Relaxed structures from a DFT study of interstitial Ag in Ga2O3 (C2/m)

They can include metastable forms and reference structures, such as a clean host or a free molecule. Learned potentials proposed many of the starting structures, and made any amorphous part.

A periodic cell (AgGa64O96, charge +1), relaxed in r2SCAN:
161
Lattice="0 -12.1589 0 10.8679 0 5.6456 -2.7772 -6.0795 11.2817" pbc="T T T"
O -0.291 -10.648 1.382
O -0.294 -7.624 1.38
Ga 0.44 -3.086 1.444
Ga 0.7 -12.162 1.666
Ga 0.709 -9.134 1.66
Ga 0.714 -6.121 1.664
O 3.569 -10.629 2.199
O 3.551 -7.585 2.204
O 3.677 -4.532 2.183
O 4.018 -1.446 2.241
Ag 2.407 -2.508 2.884
O 1.191 -9.131 3.432
O 1.154 -6.08 3.441
O 0.578 -3.131 3.414
O 1.124 -12.198 3.459
Ga 4.021 -10.588 3.972
Ga 4.029 -7.585 3.975
Ga 4.081 -4.562 3.998
Ga 4.277 -1.442 4.169
O 5.114 -12.028 4.329
O 5.036 -9.091 4.258
O 5.046 -6.083 4.272
O 5.099 -3.058 4.325
Ga 7.012 -12.102 4.593
Ga 0.802 -10.632 4.595
Ga 6.95 -9.102 4.599
Ga 0.805 -7.617 4.588
Ga 6.954 -6.097 4.594
Ga 0.699 -4.625 4.644
Ga 6.998 -3.045 4.598
Ga 0.646 -13.635 4.705
O 2.659 -4.509 5.225
O 2.735 -13.656 5.295
O 8.842 -12.142 5.288
O 2.688 -10.643 5.275
O 8.848 -9.113 5.296
O 2.689 -7.583 5.277
O 8.817 -6.105 5.285
O 8.845 -3.038 5.29
O 0.627 -12.154 6.017
O 6.792 -10.609 5.998
O 0.639 -9.117 5.986
O 6.767 -7.605 5.99
O 0.632 -6.078 6.011
O 6.768 -4.565 6.004
O 0.625 -3.015 5.999
O 6.766 -1.513 6.003
Ga 2.537 -12.152 6.692
Ga 8.668 -10.623 6.691
Ga 2.53 -9.113 6.673
Ga 8.663 -7.618 6.684
Ga 2.527 -6.074 6.674
Ga 8.598 -4.607 6.699
Ga 2.533 -3.021 6.676
Ga 8.607 -1.503 6.7
O 10.498 -4.679 6.936
O 4.448 -12.155 7.021
O -1.693 -10.625 7.021
O 4.434 -9.116 7.006
O -1.695 -7.596 7.026
O 4.432 -6.068 6.995
O 4.44 -3.027 7.023
O 10.508 -1.47 6.96
O -1.692 -13.67 7.052
O -1.689 -4.555 7.07
Ga -0.7 -15.189 7.336
Ga 5.447 -13.671 7.333
Ga -0.71 -12.143 7.333
Ga 5.449 -10.629 7.296
Ga -0.689 -9.11 7.304
Ga 5.433 -7.592 7.296
Ga -0.702 -6.081 7.332
Ga 5.431 -4.553 7.31
O 2.164 -13.673 7.843
O 8.265 -12.138 7.84
O 2.161 -10.633 7.826
O 2.16 -7.594 7.826
O 8.257 -6.121 7.849
O 2.169 -4.549 7.817
O 8.345 -3.057 7.845
O 8.299 -9.122 7.853
O -0.189 -15.197 9.094
O 5.944 -13.677 9.091
O -0.201 -12.153 9.092
O 5.915 -10.636 9.072
O -0.2 -9.118 9.073
O 5.905 -7.593 9.069
O -0.203 -6.084 9.102
O 5.928 -4.558 9.075
Ga 2.65 -13.683 9.613
Ga 8.713 -12.127 9.612
Ga 2.674 -10.647 9.58
Ga 8.775 -9.128 9.624
Ga 2.667 -7.596 9.583
Ga 8.715 -6.135 9.619
Ga 2.656 -4.548 9.591
Ga 8.78 -3.065 9.629
O 3.655 -15.196 9.895
O 3.651 -12.166 9.893
O 9.768 -10.646 9.908
O 3.648 -9.12 9.883
O 9.772 -7.614 9.911
O 3.646 -6.071 9.871
O 9.659 -13.644 9.974
O 9.664 -4.632 10.01
Ga -0.564 -16.717 10.247
Ga 5.569 -15.199 10.242
Ga -0.568 -13.676 10.243
Ga 5.554 -12.154 10.242
Ga -0.584 -10.636 10.226
Ga 5.558 -9.114 10.231
Ga -0.573 -7.61 10.241
Ga 5.546 -6.076 10.239
O 1.327 -16.717 10.916
O 7.446 -15.198 10.946
O 1.323 -13.672 10.932
O 7.425 -12.143 10.948
O 1.335 -10.636 10.896
O 7.442 -9.116 10.927
O 1.34 -7.619 10.919
O 7.418 -6.098 10.948
O -0.729 -15.205 11.64
O 5.387 -13.68 11.634
O -0.723 -12.141 11.648
O 5.395 -10.646 11.619
O -0.779 -9.131 11.616
O 5.384 -7.593 11.622
O 5.4 -4.542 11.625
O -0.699 -6.124 11.683
Ga 1.336 -9.147 12.179
Ga 1.154 -15.183 12.328
Ga 7.27 -13.677 12.335
Ga 1.168 -12.168 12.318
Ga 7.268 -10.637 12.323
Ga 7.262 -7.591 12.323
Ga 1.221 -6.026 12.296
Ga 7.278 -4.553 12.332
O 3.169 -9.135 12.621
O 3.126 -6.033 12.608
O 3.054 -15.188 12.656
O 3.071 -12.157 12.653
Ga 4.093 -16.68 12.948
Ga 4.061 -13.677 12.944
Ga 4.109 -10.667 12.958
Ga 4.078 -7.572 12.953
O 6.918 -15.195 13.498
O 6.906 -12.154 13.493
O 6.876 -9.112 13.471
O 6.904 -6.074 13.496
O 4.576 -16.676 14.714
O 4.538 -13.678 14.713
O 4.551 -10.649 14.733
O 4.507 -7.576 14.736
Ga 7.373 -9.117 15.227
Ga 7.4 -15.198 15.267
Ga 7.38 -12.161 15.267
Ga 7.402 -6.076 15.262
O 8.377 -10.631 15.533
O 8.388 -7.607 15.541
O 8.401 -16.721 15.573
O 8.396 -13.673 15.562

A periodic cell (AgGa64O96, charge +2, atomic moments summing to 0.9 μB), relaxed in r2SCAN:
161
Lattice="0 -12.1589 0 10.8679 0 5.6456 -2.7772 -6.0795 11.2817" pbc="T T T"
Ga 0.388 -12.234 1.42
O -0.301 -7.605 1.389
O -0.294 -4.593 1.388
Ga 0.666 -9.124 1.64
Ga 0.714 -6.099 1.666
Ga 0.714 -3.094 1.675
O 3.571 -7.578 2.197
O 3.544 -4.521 2.206
O 3.604 -1.397 2.209
O 4.05 -10.535 2.273
Ag 2.369 -11.395 2.825
O 0.689 -12.261 3.373
O 1.133 -9.242 3.437
O 1.194 -6.117 3.439
O 1.167 -3.06 3.448
Ga 4.025 -7.544 3.97
Ga 4.025 -4.539 3.979
Ga 4.071 -1.514 4.005
Ga 4.356 -10.564 4.228
O 5.118 -12.195 4.319
O 5.133 -8.968 4.333
O 5.033 -6.044 4.258
O 5.039 -3.032 4.257
Ga 0.724 -13.761 4.64
Ga 7.016 -12.173 4.599
Ga 7.028 -9.05 4.593
Ga 0.81 -7.616 4.599
Ga 6.949 -6.054 4.599
Ga 0.811 -4.595 4.6
Ga 6.949 -3.058 4.598
Ga 0.572 -10.62 4.743
O 2.658 -13.637 5.229
O 2.74 -10.676 5.222
O 8.854 -12.161 5.295
O 8.849 -9.103 5.293
O 2.686 -7.641 5.269
O 8.844 -6.071 5.299
O 2.69 -4.559 5.286
O 8.815 -3.069 5.293
O 0.615 -12.144 5.985
O 6.753 -10.636 5.997
O 0.627 -9.133 6.01
O 6.792 -7.569 5.999
O 0.645 -6.097 6
O 6.763 -4.567 5.993
O 0.634 -3.049 6.012
O 6.759 -1.537 5.999
Ga 2.539 -12.166 6.664
Ga 8.591 -10.625 6.693
Ga 2.538 -9.113 6.689
Ga 8.658 -7.58 6.694
Ga 2.528 -6.082 6.682
Ga 8.657 -4.583 6.693
Ga 2.523 -3.052 6.684
Ga 8.579 -1.588 6.7
O -1.683 -13.684 7.046
O 4.441 -12.16 7.012
O -1.682 -10.632 7.025
O 10.49 -10.604 6.972
O 4.443 -9.142 7.003
O -1.68 -7.581 7.035
O 4.428 -6.096 7.007
O -1.681 -4.563 7.041
O 4.425 -3.046 6.995
O 10.475 -1.669 6.958
Ga -0.694 -15.204 7.34
Ga 5.425 -13.69 7.312
Ga -0.71 -12.159 7.336
Ga 5.452 -10.652 7.348
Ga -0.713 -9.106 7.341
Ga 5.446 -7.611 7.291
Ga -0.671 -6.071 7.331
Ga 5.429 -4.572 7.296
O 2.16 -13.677 7.815
O 8.318 -12.186 7.831
O 2.166 -10.644 7.809
O 8.253 -9.102 7.834
O 2.155 -7.605 7.831
O 2.147 -4.567 7.839
O 8.3 -6.087 7.864
O 8.247 -3.092 7.861
O -0.197 -15.199 9.112
O 5.919 -13.677 9.078
O -0.186 -12.15 9.088
O 5.944 -10.645 9.103
O -0.193 -9.113 9.096
O 5.903 -7.611 9.07
O -0.203 -6.073 9.117
O 5.897 -4.562 9.069
Ga 2.655 -13.672 9.587
Ga 8.718 -12.202 9.618
Ga 2.633 -10.646 9.596
Ga 8.692 -9.098 9.606
Ga 2.675 -7.611 9.585
Ga 8.793 -6.102 9.628
Ga 2.672 -4.559 9.591
Ga 8.737 -3.095 9.623
O 3.644 -15.192 9.881
O 3.642 -12.154 9.887
O 9.634 -10.634 9.925
O 3.641 -9.135 9.893
O 9.782 -7.637 9.903
O 3.643 -6.085 9.902
O 9.783 -4.582 9.919
O 9.698 -13.728 9.956
Ga 5.555 -15.2 10.235
Ga -0.562 -13.666 10.243
Ga -0.566 -10.636 10.245
Ga 5.547 -9.12 10.249
Ga -0.575 -7.604 10.237
Ga 5.566 -6.082 10.228
Ga -0.576 -16.709 10.263
Ga 5.548 -12.163 10.255
O 1.346 -16.731 10.943
O 7.433 -15.21 10.946
O 1.328 -13.668 10.915
O 1.317 -10.62 10.927
O 1.335 -7.585 10.916
O 7.454 -6.086 10.927
O 7.427 -12.164 10.955
O 7.425 -9.11 10.954
O 5.396 -13.666 11.628
O -0.729 -12.158 11.641
O 5.375 -10.632 11.647
O 5.404 -7.607 11.62
O 5.401 -4.554 11.619
O -0.697 -15.239 11.699
O -0.725 -9.077 11.658
O -0.775 -6.04 11.706
Ga 1.386 -6.097 12.185
Ga 1.238 -15.115 12.287
Ga 7.274 -13.676 12.338
Ga 1.151 -12.123 12.326
Ga 7.263 -10.636 12.346
Ga 1.151 -9.101 12.328
Ga 7.281 -7.597 12.325
Ga 7.28 -4.554 12.318
O 3.132 -15.148 12.617
O 3.192 -6.084 12.647
O 3.047 -12.136 12.654
O 3.047 -9.082 12.67
Ga 4.037 -10.616 12.945
Ga 4.109 -16.676 12.955
Ga 4.092 -13.623 12.951
Ga 4.135 -7.62 12.968
O 6.91 -15.199 13.495
O 6.932 -12.155 13.505
O 6.927 -9.106 13.503
O 6.885 -6.072 13.471
O 4.51 -16.69 14.743
O 4.583 -13.626 14.713
O 4.529 -10.63 14.71
O 4.577 -7.615 14.739
Ga 7.378 -6.066 15.226
Ga 7.405 -15.186 15.261
Ga 7.401 -12.146 15.278
Ga 7.384 -9.106 15.283
O 8.39 -16.717 15.561
O 8.405 -13.672 15.578
O 8.402 -10.621 15.566
O 8.387 -7.575 15.569

A periodic cell (AgGa64O96, charge +5), relaxed in r2SCAN:
161
Lattice="0 -12.1589 0 10.8679 0 5.6456 -2.7772 -6.0795 11.2817" pbc="T T T"
O -0.29 -10.638 1.289
O -0.301 -7.578 1.344
O -0.3 -1.539 1.343
O -0.301 -4.558 1.378
Ga 0.61 -12.172 1.744
Ga 0.612 -9.103 1.74
Ga 0.706 -6.067 1.665
Ga 0.709 -3.048 1.665
O 3.486 -10.636 2.213
O 3.535 -7.553 2.242
O 3.565 -4.559 2.202
O 3.536 -1.564 2.241
O 1.155 -6.09 3.441
O 1.153 -3.033 3.443
O 1.186 -12.153 3.464
O 1.185 -9.129 3.462
Ga 3.998 -10.638 3.998
Ga 4.038 -7.579 4.015
Ga 4.077 -4.559 3.961
Ga 4.041 -1.539 4.014
O 5 -12.158 4.241
O 5.001 -9.118 4.24
O 5.059 -6.081 4.267
O 5.06 -3.037 4.266
Ga 0.828 -13.673 4.608
Ga 0.812 -10.641 4.642
Ga 0.827 -7.611 4.605
Ga 6.967 -6.075 4.559
Ga 0.851 -4.562 4.585
Ga 6.966 -3.039 4.558
Ga 6.869 -12.183 4.666
Ga 6.87 -9.093 4.665
O 2.709 -13.674 5.31
O 8.794 -12.167 5.29
O 2.681 -10.642 5.32
O 8.792 -9.113 5.293
O 2.707 -7.609 5.311
O 8.846 -6.097 5.261
O 2.736 -4.562 5.255
O 8.846 -3.017 5.259
O 0.635 -12.185 6.028
O 6.745 -10.639 6.033
O 0.635 -9.104 6.027
O 6.773 -7.591 5.978
O 0.689 -6.088 5.995
O 6.8 -4.559 5.967
O 0.687 -3.035 5.998
O 6.772 -1.528 5.978
Ga 2.61 -6.108 6.624
Ga 8.669 -4.561 6.645
Ga 2.611 -3.019 6.622
Ga 2.514 -12.162 6.73
Ga 8.63 -10.639 6.703
Ga 2.514 -9.126 6.728
Ga 8.654 -7.59 6.683
Ga 8.654 -1.529 6.68
O 4.421 -12.164 7.022
O -1.711 -10.643 7.028
O 4.421 -9.12 7.021
O 4.479 -6.083 7.048
O 4.48 -3.044 7.047
O -1.725 -13.72 7.086
O -1.72 -7.568 7.085
O -1.525 -4.565 7.132
Ga -0.608 -15.139 7.289
Ga 5.44 -13.663 7.274
Ga -0.715 -12.161 7.309
Ga 5.404 -10.642 7.327
Ga -0.713 -9.128 7.309
Ga 5.442 -7.622 7.274
Ga -0.603 -6.148 7.291
Ga 5.483 -4.563 7.29
O 2.287 -4.563 7.736
O 8.329 -12.169 7.845
O 8.328 -9.111 7.846
O 8.296 -6.072 7.826
O 8.296 -3.049 7.822
O 2.185 -13.74 7.886
O 2.158 -10.644 7.878
O 2.178 -7.548 7.885
O 5.945 -13.636 9.046
O 5.947 -7.649 9.046
O -0.11 -15.353 9.119
O -0.204 -12.189 9.074
O 5.916 -10.642 9.086
O -0.204 -9.095 9.075
O -0.107 -5.925 9.119
Ga 1.253 -4.557 9.128
O 5.996 -4.564 9.075
Ga 8.869 -6.098 9.548
Ga 8.871 -3.03 9.543
Ga 8.774 -12.154 9.623
Ga 2.667 -10.643 9.633
Ga 8.776 -9.134 9.623
Ga 2.655 -13.713 9.657
Ga 2.654 -7.572 9.655
O 3.702 -15.269 9.944
O 9.781 -13.664 9.945
O 3.646 -12.186 9.927
O 9.783 -10.644 9.909
O 3.646 -9.098 9.924
O 9.783 -7.623 9.945
O 3.699 -6.014 9.94
O 9.771 -4.564 9.998
Ga 5.668 -15.145 10.111
Ga 5.663 -6.141 10.11
Ga 5.548 -12.138 10.237
Ga -0.55 -10.642 10.225
Ga 5.549 -9.146 10.239
Ga -0.561 -13.635 10.283
Ga -0.557 -7.645 10.28
Ga -0.987 -16.718 10.494
O 7.505 -15.219 10.908
O 7.438 -12.17 10.934
O 1.319 -10.64 10.927
O 7.44 -9.116 10.934
O 1.294 -7.542 10.948
O 7.504 -6.071 10.914
O 1.414 -16.72 10.982
O 1.296 -13.738 10.95
Ag 3.348 -4.561 11.283
O 5.41 -13.738 11.62
O -0.735 -12.165 11.635
O 5.386 -10.64 11.642
O -0.733 -9.11 11.635
O 5.408 -7.543 11.62
O 5.288 -4.562 11.586
O -0.8 -15.21 11.656
O -0.801 -6.06 11.66
Ga 7.687 -4.562 12.075
Ga 7.261 -13.635 12.289
Ga 1.155 -12.134 12.331
Ga 7.254 -10.639 12.344
Ga 1.156 -9.142 12.332
Ga 7.264 -7.646 12.285
Ga 1.043 -15.14 12.458
Ga 1.037 -6.134 12.456
O 3.008 -15.267 12.629
O 3.058 -12.183 12.645
O 3.058 -9.095 12.642
O 3.004 -6.012 12.625
Ga 4.051 -13.708 12.915
Ga 4.037 -10.638 12.936
Ga 4.049 -7.568 12.914
Ga 5.448 -16.724 13.441
O 6.808 -15.355 13.45
O 6.907 -12.185 13.494
O 6.908 -9.092 13.495
O 6.811 -5.927 13.45
O 4.526 -13.732 14.685
O 4.545 -10.637 14.691
O 4.519 -7.542 14.684
O 4.416 -16.718 14.834
Ga 7.304 -15.131 15.277
Ga 7.417 -12.153 15.26
Ga 7.419 -9.121 15.26
Ga 7.31 -6.142 15.28
O 8.226 -16.715 15.437
O 8.423 -13.713 15.485
O 8.415 -10.638 15.541
O 8.429 -7.561 15.484

A periodic cell (AgGa64O96, charge +4, atomic moments summing to 0.9 μB), relaxed in r2SCAN:
161
Lattice="0 -12.1589 0 10.8679 0 5.6456 -2.7772 -6.0795 11.2817" pbc="T T T"
O -0.296 -10.636 1.311
O -0.309 -7.57 1.352
O -0.299 -4.555 1.375
O -0.308 -1.543 1.351
Ga 0.605 -12.176 1.748
Ga 0.607 -9.096 1.744
Ga 0.709 -6.065 1.662
Ga 0.712 -3.045 1.661
O 3.47 -10.633 2.22
O 3.532 -7.553 2.236
O 3.564 -4.555 2.2
O 3.535 -1.556 2.233
O 1.16 -6.087 3.439
O 1.158 -3.031 3.44
O 1.186 -12.151 3.467
O 1.185 -9.127 3.465
Ga 4 -10.636 3.994
Ga 4.039 -7.579 4.006
Ga 4.072 -4.556 3.96
Ga 4.039 -1.533 4.003
O 5 -12.155 4.25
O 5.001 -9.116 4.25
O 5.056 -6.077 4.263
O 5.056 -3.034 4.262
Ga 0.831 -13.671 4.608
Ga 0.815 -10.639 4.642
Ga 0.83 -7.607 4.606
Ga 6.963 -6.073 4.556
Ga 0.851 -4.559 4.584
Ga 6.962 -3.036 4.556
Ga 6.874 -12.184 4.659
Ga 6.874 -9.089 4.658
O 2.71 -13.673 5.307
O 8.802 -12.163 5.29
O 2.684 -10.64 5.322
O 8.802 -9.112 5.292
O 2.708 -7.606 5.308
O 8.844 -6.093 5.259
O 2.733 -4.559 5.257
O 8.843 -3.017 5.257
O 0.638 -12.18 6.029
O 6.748 -10.638 6.03
O 0.638 -9.104 6.027
O 6.774 -7.591 5.979
O 0.68 -6.085 5.994
O 6.798 -4.557 5.964
O 0.68 -3.034 5.996
O 6.772 -1.524 5.98
Ga 2.607 -6.108 6.629
Ga 8.668 -4.558 6.644
Ga 2.607 -3.014 6.628
Ga 2.519 -12.161 6.731
Ga 8.631 -10.638 6.702
Ga 2.519 -9.124 6.729
Ga 8.652 -7.59 6.68
Ga 8.651 -1.526 6.678
O 4.426 -12.163 7.024
O -1.708 -10.641 7.025
O 4.426 -9.12 7.023
O 4.481 -6.081 7.036
O 4.481 -3.042 7.036
O -1.725 -13.709 7.082
O -1.721 -7.574 7.078
O -1.57 -4.561 7.095
Ga -0.632 -15.149 7.28
Ga 5.442 -13.664 7.283
Ga -0.712 -12.159 7.309
Ga 5.409 -10.642 7.327
Ga -0.711 -9.126 7.309
Ga 5.443 -7.618 7.28
Ga -0.631 -6.133 7.278
Ga 5.481 -4.561 7.292
O 2.28 -4.561 7.738
O 8.325 -12.166 7.846
O 8.323 -9.11 7.847
O 8.297 -6.07 7.821
O 8.296 -3.046 7.818
O 2.193 -13.731 7.883
O 2.162 -10.642 7.878
O 2.187 -7.552 7.88
O 5.95 -7.644 9.05
O -0.113 -15.337 9.094
O 5.948 -13.64 9.053
O -0.204 -12.181 9.074
O 5.918 -10.642 9.086
O -0.204 -9.098 9.073
O -0.112 -5.941 9.091
Ga 1.251 -4.559 9.137
O 6.012 -4.564 9.066
Ga 8.874 -6.101 9.541
Ga 8.876 -3.021 9.538
Ga 8.77 -12.152 9.625
Ga 2.67 -10.641 9.634
Ga 8.774 -9.132 9.624
Ga 2.668 -13.723 9.657
Ga 2.669 -7.558 9.652
O 3.711 -15.26 9.945
O 9.79 -13.655 9.935
O 3.647 -12.184 9.925
O 9.782 -10.642 9.911
O 3.648 -9.097 9.921
O 9.791 -7.626 9.934
O 3.71 -6.02 9.943
O 9.779 -4.561 9.973
Ga 5.662 -15.156 10.129
Ga 5.658 -6.131 10.124
Ga 5.548 -12.143 10.24
Ga -0.55 -10.638 10.227
Ga 5.55 -9.141 10.239
Ga -0.558 -13.637 10.276
Ga -0.553 -7.636 10.268
Ga -0.922 -16.715 10.538
O 7.527 -15.182 10.897
O 1.295 -13.73 10.941
O 7.438 -12.165 10.936
O 1.321 -10.638 10.926
O 7.44 -9.119 10.935
O 1.296 -7.546 10.936
O 7.527 -6.104 10.9
O 1.235 -16.718 10.983
Ag 3.351 -4.559 11.283
O 5.409 -13.731 11.631
O -0.735 -12.158 11.633
O 5.384 -10.639 11.641
O -0.733 -9.111 11.631
O 5.41 -7.547 11.627
O 5.468 -4.559 11.584
O -0.822 -15.172 11.668
O -0.823 -6.095 11.671
Ga 7.625 -4.561 12.031
Ga 7.258 -13.64 12.299
Ga 1.155 -12.136 12.329
Ga 7.255 -10.638 12.341
Ga 1.156 -9.133 12.328
Ga 7.262 -7.64 12.291
Ga 1.048 -15.146 12.443
Ga 1.044 -6.119 12.438
O 2.996 -15.257 12.625
O 3.057 -12.179 12.646
O 3.057 -9.092 12.642
O 2.995 -6.017 12.623
Ga 4.036 -13.719 12.915
Ga 4.035 -10.635 12.933
Ga 4.037 -7.554 12.911
Ga 5.451 -16.719 13.43
O 6.815 -15.337 13.476
O 6.908 -12.178 13.495
O 6.909 -9.096 13.494
O 6.817 -5.939 13.474
O 4.517 -13.725 14.688
O 4.542 -10.635 14.69
O 4.512 -7.546 14.685
O 4.424 -16.716 14.832
Ga 7.335 -15.143 15.288
Ga 7.415 -12.151 15.259
Ga 7.416 -9.118 15.258
Ga 7.336 -6.128 15.287
O 8.274 -16.715 15.471
O 8.425 -13.702 15.489
O 8.413 -10.635 15.542
O 8.429 -7.567 15.486

A periodic cell (AgGa32O48, charge +1), relaxed in r2SCAN:
81
Lattice="7.5168 1.5199 -5.6385 -6.1282 7.5993 -0.0024 4.7396 7.5993 5.6432" pbc="T T T"
O 3.417 6.102 -5.297
Ga 5.23 3.028 -4.629
Ga 5.279 6.088 -4.621
O 7.124 3.027 -4.367
O 0.985 7.449 -4.37
Ga 1.833 9.015 -4.176
Ga 8.119 4.541 -4.042
Ga 2.08 6.01 -4.008
O 4.918 1.475 -3.497
O 4.889 4.568 -3.486
O 4.971 7.642 -3.472
Ag 3.698 10.19 -2.942
O 2.124 9.034 -2.275
O 2.58 3.012 -2.19
O 2.535 6.053 -2.233
O 8.706 7.554 -2.224
O 2.39 12.105 -2.229
Ga 5.356 4.575 -1.722
Ga -0.748 6.008 -1.72
Ga 5.399 7.597 -1.685
Ga -0.764 9.061 -1.726
Ga 5.667 10.673 -1.462
O 0.277 4.515 -1.397
O 6.375 6.071 -1.404
O 0.207 7.532 -1.406
O 0.146 10.625 -1.428
O 6.464 9.056 -1.333
O 6.471 12.271 -1.297
Ga 2.178 4.535 -1.065
Ga 8.284 6.057 -1.072
Ga 8.359 9.085 -1.078
Ga 2.173 1.496 -1.042
Ga 2.108 7.535 -1.049
Ga 1.967 10.638 -0.934
O 4.062 4.568 -0.381
O -2.057 6.065 -0.387
O 4.027 7.625 -0.42
O -2.057 9.079 -0.364
O 10.198 9.099 -0.396
O 4.102 10.626 -0.373
O 4.043 13.625 -0.407
O 2.028 6.034 0.316
O -4.154 7.577 0.33
O 8.128 7.565 0.325
O 1.982 9.119 0.318
O 8.122 10.624 0.338
O 2.009 12.156 0.32
O 2.043 2.983 0.391
Ga -2.064 7.55 0.931
Ga 3.909 6.084 1.012
Ga 3.887 9.115 1.001
Ga -2.111 10.698 0.967
Ga 3.91 12.123 1.005
Ga 3.833 15.127 1.01
O -0.203 10.717 1.248
O -0.334 4.56 1.336
O -0.201 7.547 1.289
O 5.807 6.102 1.352
O 5.796 9.116 1.368
O 5.806 12.103 1.384
Ga 0.732 6.029 1.649
Ga 6.806 7.612 1.65
Ga 0.637 9.136 1.661
Ga 6.824 10.605 1.689
Ga 0.723 12.222 1.671
O 3.501 7.597 2.149
O 3.568 4.552 2.174
O -1.945 9.205 2.209
O 3.498 10.617 2.17
O 3.484 13.612 2.166
O 1.107 9.124 3.427
O 1.194 12.189 3.429
O 1.178 15.202 3.415
Ga 3.999 7.606 3.913
Ga 4.004 10.612 3.932
Ga -2.126 12.192 3.952
O 5.015 9.107 4.22
O -1.117 13.703 4.221
Ga 0.848 10.67 4.577
Ga 0.786 13.689 4.573
O 2.682 10.633 5.255

A periodic cell (AgGa32O48, charge +4, net moment 1 μB), relaxed in HSE06:
81
Lattice="7.5168 1.5199 -5.6385 -6.1282 7.5993 -0.0024 4.7396 7.5993 5.6432" pbc="T T T"
O 3.408 6.073 -5.283
Ga 5.338 3.066 -4.664
Ga 5.291 6.06 -4.573
O 7.243 3.057 -4.328
O 1.087 7.566 -4.283
Ga 8.117 4.622 -3.954
Ga 2.054 6.047 -4.003
Ga 1.98 9.103 -3.907
O 5.052 1.512 -3.553
O 5.013 4.515 -3.413
O 4.935 7.569 -3.428
Ga 3.999 1.51 -2.173
O 2.645 2.891 -2.203
O 2.566 6.025 -2.241
O 8.608 7.646 -2.243
O 2.615 9.11 -2.201
O 2.557 12.191 -2.231
Ga 5.512 10.657 -1.752
Ga 5.503 7.539 -1.702
Ga 5.44 4.483 -1.629
Ga -0.689 6.138 -1.635
O 0.314 4.58 -1.429
O 6.426 6.013 -1.35
O 6.406 12.194 -1.376
O 0.345 7.664 -1.322
O 6.379 9.104 -1.33
O 0.351 10.555 -1.322
Ga 8.329 6.101 -1.083
Ga 2.286 7.545 -1.147
Ga 2.3 10.685 -1.129
Ga 2.201 4.578 -1.029
Ga 8.283 9.095 -0.993
Ga 1.852 1.518 -0.749
O 4.056 4.525 -0.361
O -2.078 6.111 -0.38
O 4.145 7.565 -0.38
O 10.2 9.111 -0.394
O 4.155 10.657 -0.391
O 4.085 13.687 -0.376
O -2.105 9.117 -0.338
Ag -0.008 9.12 -0.011
O 2.047 6.115 0.343
O 8.165 7.572 0.348
O 2.083 9.122 0.318
O 1.958 3.076 0.362
O -4.18 7.583 0.37
O 8.161 10.65 0.382
O 2.053 12.13 0.359
Ga 4.251 9.123 0.734
Ga 3.903 6.063 1.01
Ga 3.885 12.201 1.033
Ga 3.949 15.157 0.988
Ga -2.324 7.554 1.108
Ga -2.311 10.696 1.127
O -0.323 4.629 1.332
O -0.375 7.686 1.301
O -0.37 10.575 1.3
O 5.79 6.06 1.41
O 5.921 9.089 1.431
O 5.773 12.117 1.427
Ga 0.663 6.158 1.611
Ga 6.846 7.518 1.634
Ga 6.834 10.661 1.647
Ga 0.664 12.101 1.614
O 3.537 4.617 2.222
O 3.458 7.75 2.185
O -2.638 9.13 2.18
Ga 2.102 9.13 2.154
O 3.455 10.508 2.199
O 3.576 13.695 2.23
O 1.139 12.145 3.392
O 1.259 15.331 3.423
O 1.051 9.129 3.536
Ga 4.009 7.579 3.978
Ga 3.997 10.721 3.991
Ga -2.079 12.193 3.983
O 4.923 9.151 4.193
O -1.059 13.723 4.195
Ga 0.766 10.683 4.635
Ga 0.83 13.639 4.589
O 2.679 10.668 5.278

A periodic cell (AgGa32O48, charge +3), relaxed in HSE06:
81
Lattice="7.5168 1.5199 -5.6385 -6.1282 7.5993 -0.0024 4.7396 7.5993 5.6432" pbc="T T T"
O 3.413 6.159 -5.231
Ga 5.28 3.122 -4.75
Ga 5.267 6.052 -4.601
O 7.131 2.952 -4.214
O 0.999 7.636 -4.217
Ga 8.05 4.502 -3.913
Ga 2.035 6.149 -3.946
O 5.015 1.506 -3.626
O 4.898 4.561 -3.451
Ga 3.559 9.202 -3.547
O 4.896 7.796 -3.422
Ga 0.749 9.076 -3.015
O 2.545 6.106 -2.173
O 2.448 9.114 -2.159
O 2.416 12.082 -2.151
O 2.57 2.957 -2.117
O 8.662 7.545 -2.14
Ga -0.615 6.109 -1.764
Ag -1.637 9.138 -1.813
Ga 5.384 4.472 -1.684
Ga 5.442 7.575 -1.588
O 0.293 7.698 -1.518
O 0.169 10.442 -1.543
Ga 5.448 10.649 -1.516
O 0.308 4.565 -1.385
O 6.344 6.02 -1.386
O 6.41 9.105 -1.353
O 6.396 12.183 -1.357
Ga 2.207 4.561 -1.026
Ga 8.248 6.037 -1.023
Ga 8.297 9.112 -1.041
Ga 2.149 7.527 -0.895
Ga 2.11 10.671 -0.878
Ga 1.902 1.54 -0.827
O -1.954 6.08 -0.401
O 10.151 9.104 -0.388
O 4.055 13.609 -0.385
O 4.079 4.507 -0.332
O 4.067 7.61 -0.345
O 4.052 10.63 -0.309
O -2.133 9.126 -0.004
O -4.133 7.578 0.309
O 2.044 6.031 0.378
O 8.116 7.572 0.361
O 2.016 9.128 0.363
O 8.12 10.667 0.373
O 1.952 12.146 0.389
O 1.928 3.025 0.454
Ga -1.781 7.482 0.819
Ga 3.892 15.079 0.881
Ga 3.951 6.092 1.067
Ga 3.928 9.124 1.086
Ga -2.257 10.693 1.139
Ga 3.914 12.142 1.066
O -0.369 4.575 1.431
O 5.831 6.127 1.441
O -0.096 7.568 1.417
O 5.828 9.148 1.426
O -0.332 10.645 1.436
O 5.829 12.184 1.427
Ga 0.79 5.98 1.734
Ga 6.833 7.64 1.705
Ga 0.745 9.178 1.715
Ga 6.817 10.671 1.714
Ga 0.651 12.184 1.727
O 3.529 4.586 2.234
O 3.524 7.6 2.196
O 3.507 10.649 2.203
O 3.505 13.664 2.17
O -2.702 9.046 2.362
O 1.146 9.144 3.484
O 1.133 12.207 3.49
O 1.267 15.359 3.501
Ga 3.968 7.59 3.972
Ga 3.974 10.704 3.953
Ga -2.098 12.183 3.989
O 4.885 9.147 4.271
O -1.114 13.71 4.255
Ga 0.762 10.667 4.605
Ga 0.779 13.699 4.645
O 2.663 10.698 5.273
